Ba2PI (P-3m1)

The starting structure is a calculated one from the Alexandria database (agm002178525).

VASP relaxed the cell in r2SCAN, with PBE PAW potentials (P, I, Ba_sv_GW), a 520 eV cutoff, Gaussian smearing of 0.02 eV. That geometry also served for the hybrid HSE06 (VASP).

Computing times, on virtual CPUs of a shared Intel Xeon server
Method | k-points | One run
r2SCAN (VASP) | 7×7×3 | not given
TPSS (Quantum ESPRESSO) | 7×7×3 | 6.8 min on 1 CPU
TASK (GPAW) | 7×7×3 | not given
HSE06 (VASP) | 4×4×2 | not given
HSE03 (VASP) | 4×4×2 | not given
One run is the wall time to compute the 4-atom cell from scratch, at fixed geometry with those k-points, plus any analysis of its bands, orbitals and charges, which differs between methods.

Spin-orbit coupling is left out of the properties listed below, though the crystal holds I. The formation energy's elemental references include the I2 molecule and orthorhombic P. For the thermal conductivity, force constants were fitted to randomly displaced supercells, with k-meshes of their own, for the phonons' Boltzmann equation with three-phonon, four-phonon and isotope scattering. The crystal is perfect, ordered and at its 0 K volume, and conduction and scattering by electrons are left out. With r2SCAN or PBEsol, half of about 90 measured crystals came within a fifth and nine in ten within a factor of 2, not counting the softest and most anharmonic, for which no value is given. Heat that tunnels between modes is added, by Wigner's formula. Where no program gave Born charges under r2SCAN, PBEsol's were used, which in eleven tests changed a value by up to 4%. A learned potential lacks long-range dipole forces, and is typically 10 to 25% from DFT.

The crystal is trigonal (P-3m1). Its primitive cell in fractional coordinates:
a, b, c = 4.649, 4.649, 8.651 Å; α, β, γ = 90°, 90°, 120°
P 0 0 0
I 0 0 0.5
Ba 0.3333 0.6667 0.198
Ba 0.6667 0.3333 0.802

Property | r2SCAN | HSE06
Band gap (eV) | 1.64 | 2.09
Formation energy (eV/atom) | −1.729 | n/a
Volume per atom (Å³) | 40.48 | n/a
Mean lattice thermal conductivity at 300 K (W/(m K)) | 1.62 | n/a

In r2SCAN the valence edge is mainly P p; the conduction edge is mainly Ba d. In VASP, PBEsol gives a mean lattice thermal conductivity at 300 K of 1.58 W/(m K) (while in GPAW it gives 1.43 W/(m K)). The machine-learned potential PET-OMat-S disagrees on the mean lattice thermal conductivity at 300 K, giving 1.10 W/(m K).

At 0 K, r2SCAN finds no imaginary vibration at the zone centre.